Relaxed structures: CuS2

One point defect at a time was put into CuS2: Cu-on-S antisite; Cu vacancy. The perfect cell has 24 atoms. Its lattice was held, and the atoms relaxed.

CuS2 (Pa-3), relaxed in r2SCAN (VASP):
{"group": "Pa-3", "cell": {"a": 5.783}, "sites": [["Cu", "4a", 0, 0, 0], ["S", "8c", 0.1006, 0.6006, 0.8994]]}

A neutral Cu-on-S antisite in CuS2 (Pa-3), 24-atom cell, relaxed in r2SCAN (VASP):
{"group": "R3", "cell": {"a": 8.178, "c": 20.033}, "sites": [["Cu", "3a", 0, 0, 0.0009], ["Cu", "3a", 0, 0, 0.1887], ["Cu", "3a", 0, 0, 0.5014], ["Cu", "9b", 0.0085, 0.5053, 0.9986], ["Cu", "9b", 0.0211, 0.509, 0.4988], ["S", "3a", 0, 0, 0.2988], ["S", "3a", 0, 0, 0.6945], ["S", "3a", 0, 0, 0.7954], ["S", "9b", 0.0306, 0.2724, 0.5668], ["S", "9b", 0.0317, 0.2555, 0.0734], ["S", "9b", 0.0935, 0.6945, 0.103], ["S", "9b", 0.1028, 0.6988, 0.5996]]}

A neutral Cu-on-S antisite in CuS2 (Pa-3), 24-atom cell, relaxed in PBEsol (VASP):
{"group": "R3", "cell": {"a": 8.073, "c": 19.774}, "sites": [["Cu", "3a", 0, 0, 0.0004], ["Cu", "3a", 0, 0, 0.1874], ["Cu", "3a", 0, 0, 0.5018], ["Cu", "9b", 0.008, 0.5039, 0.9993], ["Cu", "9b", 0.0213, 0.5094, 0.4989], ["S", "3a", 0, 0, 0.299], ["S", "3a", 0, 0, 0.6935], ["S", "3a", 0, 0, 0.7964], ["S", "9b", 0.0275, 0.2703, 0.5668], ["S", "9b", 0.0296, 0.255, 0.0726], ["S", "9b", 0.0928, 0.6913, 0.1028], ["S", "9b", 0.1003, 0.6963, 0.6]]}

A neutral Cu vacancy in CuS2 (Pa-3), 24-atom cell, relaxed in r2SCAN (VASP):
{"group": "R-3", "cell": {"a": 8.178, "c": 20.033}, "sites": [["Cu", "3a", 0, 0, 0], ["Cu", "9d", 0, 0.5, 0.5], ["Cu", "9e", 0, 0.5, 0], ["S", "6c", 0, 0, 0.2011], ["S", "6c", 0, 0, 0.3017], ["S", "18f", 0.0263, 0.7524, 0.568], ["S", "18f", 0.0408, 0.7782, 0.0662]]}

A neutral Cu vacancy in CuS2 (Pa-3), 24-atom cell, relaxed in PBEsol (VASP):
{"group": "R-3", "cell": {"a": 8.073, "c": 19.774}, "sites": [["Cu", "3a", 0, 0, 0], ["Cu", "9d", 0, 0.5, 0.5], ["Cu", "9e", 0, 0.5, 0], ["S", "6c", 0, 0, 0.2], ["S", "6c", 0, 0, 0.3025], ["S", "18f", 0.0251, 0.7548, 0.5671], ["S", "18f", 0.0371, 0.775, 0.0661]]}
